Relaxed structures: GeSi2

In GeSi2, every Si atom was replaced by Sn or Pb. Each began in the structure of GeSi2, and the atoms and the lattice relaxed within its symmetry.

GeSi2 (P-3m1), relaxed in r2SCAN (VASP):
{"group": "P-3m1", "cell": {"a": 3.881, "c": 19.257}, "sites": [["Ge", "2d", "1/3", "2/3", 0.3496], ["Ge", "2d", "1/3", "2/3", 0.4774], ["Si", "2d", "1/3", "2/3", 0.0203], ["Si", "2d", "1/3", "2/3", 0.1435], ["Si", "2d", "1/3", "2/3", 0.693], ["Si", "2d", "1/3", "2/3", 0.816]]}

GeSn2 (P-3m1), relaxed in r2SCAN (VASP):
{"group": "P-3m1", "cell": {"a": 4.427, "c": 21.976}, "sites": [["Ge", "2d", "1/3", "2/3", 0.3708], ["Ge", "2d", "1/3", "2/3", 0.4844], ["Sn", "2d", "1/3", "2/3", 0.0247], ["Sn", "2d", "1/3", "2/3", 0.1533], ["Sn", "2d", "1/3", "2/3", 0.6679], ["Sn", "2d", "1/3", "2/3", 0.7974]]}

GeSn2 (P-3m1), relaxed in PBEsol (VASP):
{"group": "P-3m1", "cell": {"a": 4.411, "c": 21.85}, "sites": [["Ge", "2d", "1/3", "2/3", 0.3715], ["Ge", "2d", "1/3", "2/3", 0.4855], ["Sn", "2d", "1/3", "2/3", 0.025], ["Sn", "2d", "1/3", "2/3", 0.1537], ["Sn", "2d", "1/3", "2/3", 0.6667], ["Sn", "2d", "1/3", "2/3", 0.7963]]}

GePb2 (P-3m1), unstable to distortion according to a learned potential, relaxed in r2SCAN (VASP):
{"group": "P-3m1", "cell": {"a": 3.429, "c": 33.996}, "sites": [["Ge", "2d", "1/3", "2/3", 0.4041], ["Ge", "2d", "1/3", "2/3", 0.4787], ["Pb", "2d", "1/3", "2/3", 0.0423], ["Pb", "2d", "1/3", "2/3", 0.142], ["Pb", "2d", "1/3", "2/3", 0.6732], ["Pb", "2d", "1/3", "2/3", 0.7738]]}

GePb2 (P-3m1), unstable to distortion according to a learned potential, relaxed in PBEsol (VASP):
{"group": "P-3m1", "cell": {"a": 3.348, "c": 33.952}, "sites": [["Ge", "2d", "1/3", "2/3", 0.3981], ["Ge", "2d", "1/3", "2/3", 0.4746], ["Pb", "2d", "1/3", "2/3", 0.0422], ["Pb", "2d", "1/3", "2/3", 0.1398], ["Pb", "2d", "1/3", "2/3", 0.6785], ["Pb", "2d", "1/3", "2/3", 0.7759]]}
